Crystal record: Lu3Ni7B2 (P63/mmc)

The starting structure is Materials Project mp-865190.

Method
VASP relaxed the atoms and the lattice in PBE, with PBE PAW potentials (B, Ni_pv, Lu_3), a 520 eV cutoff, Gaussian smearing of 0.1 eV and 6×6×2 k-points along the computed cell's own vectors. The spins are collinear and spin–orbit coupling is left out, so no moment has an orbital part. An atom's moment is the part within a sphere round it, so the atoms' moments needn't add up to the cell's.

Computing times, on virtual CPUs of a shared Intel Xeon server
Method | k-points | Work | Runs | Total CPU time
PBE (VASP) | 6×6×2 | 1 cell of 24 atoms, relaxed | 4 | 4.7 h
A total includes any relaxation, mostly from another method's geometry, and further runs for band edges, spin states, other properties or references, whose cells and meshes can differ.

The PBE formation energy is against the pure elements, each relaxed by the same method, and has no fitted corrections. In a test on known compounds, such values lay typically 0.05 eV per atom from measured enthalpies, and over 0.18 in one case of ten. It doesn't show whether the crystal is stable against other compounds.

Structure
The crystal is hexagonal, P63/mmc (No. 194), with a = 4.997 Å, c = 14.200 Å. These and the sites are of the conventional cell, and the computed one has 24 atoms.

Element | Site | Position | Spin moment in PBE (μB)
B | 2c | 1/3, 2/3, 1/4 | 0.00
B | 2b | 0, 0, 1/4 | 0.00
Ni | 2a | 0, 0, 0 | 0.00
Ni | 12k | 0.1659, 0.3318, 0.1476 | 0.00
Lu | 4f | 2/3, 1/3, 0.0330 | 0.00
Lu | 2d | 2/3, 1/3, 1/4 | 0.00

Results
Property | Method and value
Net spin moment of the 24-atom cell | PBE gives 0.00 μB
Formation energy | PBE gives −0.564 eV/atom
Volume | PBE gives 12.80 Å³ per atom

In PBE the state given has no atom with a moment of 0.1 μB or more, and no gap or one of under 0.1 eV. Its spins started with sizes of 1.5 μB on Ni. The crystal was first relaxed from a start with parallel spins, and two other patterns of signs were then tried at that geometry. Both ended with much the same moments as the first. An order that wasn't tried may lie lower. The relaxation kept the symmetry of the atoms and their starting spins. Any distortions of under 0.02 Å were then averaged out.